Relaxed structures: MgAgCl3

In MgAgCl3, every Mg atom was replaced by Ca, Zn or Cd. Each began in the structure of MgAgCl3, and the atoms and the lattice relaxed within its symmetry.

MgAgCl3 (P-31m), relaxed in LDA (VASP):
{"group": "P-31m", "cell": {"a": 6.462, "c": 5.801}, "sites": [["Ag", "2e", 0, 0, 0.2493], ["Cl", "6k", 0, 0.3749, 0.2439], ["Mg", "2c", "1/3", "2/3", 0]]}

MgAgCl3 (P-31m), relaxed in r2SCAN-L (VASP):
{"group": "P-31m", "cell": {"a": 6.582, "c": 6.075}, "sites": [["Ag", "2e", 0, 0, 0.2498], ["Cl", "6k", 0, 0.38, 0.2348], ["Mg", "2c", "1/3", "2/3", 0]]}

CaAgCl3 (P-31m), relaxed in PBEsol (our DFT code):
{"group": "P-31m", "cell": {"a": 7.037, "c": 5.974}, "sites": [["Ag", "2e", 0, 0, 0.2467], ["Ca", "2c", "1/3", "2/3", 0], ["Cl", "6k", 0, 0.3516, 0.2475]]}

ZnAgCl3 (P-31m), relaxed in PBEsol (our DFT code):
{"group": "P-31m", "cell": {"a": 6.447, "c": 6.058}, "sites": [["Ag", "2e", 0, 0, 0.2472], ["Cl", "6k", 0, 0.3791, 0.2318], ["Zn", "2c", "1/3", "2/3", 0]]}

CdAgCl3 (P-31m), relaxed in PBEsol (our DFT code):
{"group": "P-31m", "cell": {"a": 6.792, "c": 6.028}, "sites": [["Ag", "2e", 0, 0, 0.2449], ["Cd", "2c", "1/3", "2/3", 0], ["Cl", "6k", 0, 0.3624, 0.2443]]}

CdAgCl3 (P-31m), relaxed in LDA (VASP):
{"group": "P-31m", "cell": {"a": 6.714, "c": 5.754}, "sites": [["Ag", "2e", 0, 0, 0.2483], ["Cd", "2c", "1/3", "2/3", 0], ["Cl", "6k", 0, 0.3616, 0.2537]]}

CdAgCl3 (P-31m), relaxed in r2SCAN-L (VASP):
{"group": "P-31m", "cell": {"a": 6.866, "c": 6.051}, "sites": [["Ag", "2e", 0, 0, 0.2477], ["Cd", "2c", "1/3", "2/3", 0], ["Cl", "6k", 0, 0.366, 0.2477]]}

CdAgCl3 (P-31m), relaxed in HSE12s (VASP) (doubtful: it relaxed to a cell whose proportions differ from the given one's by over 8%):
{"group": "P-31m", "cell": {"a": 6.876, "c": 6.7}, "sites": [["Ag", "2e", 0, 0, 0.233], ["Cd", "2c", "1/3", "2/3", 0], ["Cl", "6k", 0, 0.3655, 0.2225]]}

CdAgCl3 (P-31m), held on the lattice of MgAgCl3, relaxed in r2SCAN (our DFT code):
{"group": "P-31m", "cell": {"a": 6.622, "c": 6.104}, "sites": [["Ag", "2e", 0, 0, 0.2484], ["Cd", "2c", "1/3", "2/3", 0], ["Cl", "6k", 0, 0.3717, 0.2547]]}

CdAgCl3 (P-31m), held on the lattice of MgAgCl3, relaxed in PBEsol (our DFT code):
{"group": "P-31m", "cell": {"a": 6.557, "c": 6.052}, "sites": [["Ag", "2e", 0, 0, 0.2468], ["Cd", "2c", "1/3", "2/3", 0], ["Cl", "6k", 0, 0.3702, 0.2557]]}
